Trigonal Y3Co2Ni7 from first principles

The starting structure is that of Y3Cu2Al7 (R-3m), with Al replaced by Ni, and Cu replaced by Co.

VASP relaxed the atoms and the lattice in PBE, with PBE PAW potentials (Co, Ni_pv, Y_sv), a 520 eV cutoff, Gaussian smearing of 0.1 eV and 6×6×6 k-points along the computed cell's own vectors. The spins are collinear and spin–orbit coupling is left out, so no moment has an orbital part. An atom's moment is the part within a sphere round it, so the atoms' moments needn't add up to the cell's. In a test, such moments on V to Ni lay typically 0.2 to 0.4 μB from measured ordered moments. In a test, a search of spin orders like the one below ended with antiparallel spins for three in four known antiferromagnets, and with parallel ones for seven in eight ferromagnets.

Computing times, on virtual CPUs of a shared server
Method | k-points | Work | Runs | Total CPU time
PBE (VASP) | 6×6×6 | 1 cell of 12 atoms, relaxed | 5 | 11 h
A total includes any relaxation, mostly from another method's geometry, and further runs for band edges, spin states, other properties or references, whose cells and meshes can differ.

The PBE formation energy is against the pure elements, each relaxed by the same method, and has no fitted corrections. In a test on known compounds, such values lay typically 0.05 eV per atom from measured enthalpies, and over 0.18 in one case of ten. It doesn't show whether the crystal is stable against other compounds.

The crystal is trigonal, R-3m (No. 166, hexagonal axes), with a = 4.956 Å, c = 24.406 Å. These and the sites are of the conventional cell, and the computed one has 12 atoms.

Element | Site | Position | Spin moment in PBE (μB)
Co | 6c | 0, 0, 0.3329 | 1.41
Ni | 18h | 0.5001, 0.0001, 0.0812 | 0.27
Ni | 3b | 0, 0, 1/2 | 0.03
Y | 3a | 0, 0, 0 | −0.12
Y | 6c | 0, 0, 0.1384 | −0.10

Property | Method and value
Net spin moment of the 12-atom cell | PBE gives 3.88 μB
Formation energy | PBE gives −0.340 eV/atom
Volume | PBE gives 14.42 Å³ per atom

In PBE the state given has parallel spins, and no gap or one of under 0.1 eV. Its spins started with sizes of 2.5 μB on Co and 1.5 μB on Ni. The crystal was first relaxed from a start with parallel spins, and two other patterns of signs were then tried at that geometry. The first state is the one given. The nearest other had antiparallel spins that cancel, and lay 6 meV per atom of Co above it. So small a difference leaves the true order open. The relaxation kept the symmetry of the atoms and their starting spins. Any distortions of under 0.02 Å were then averaged out.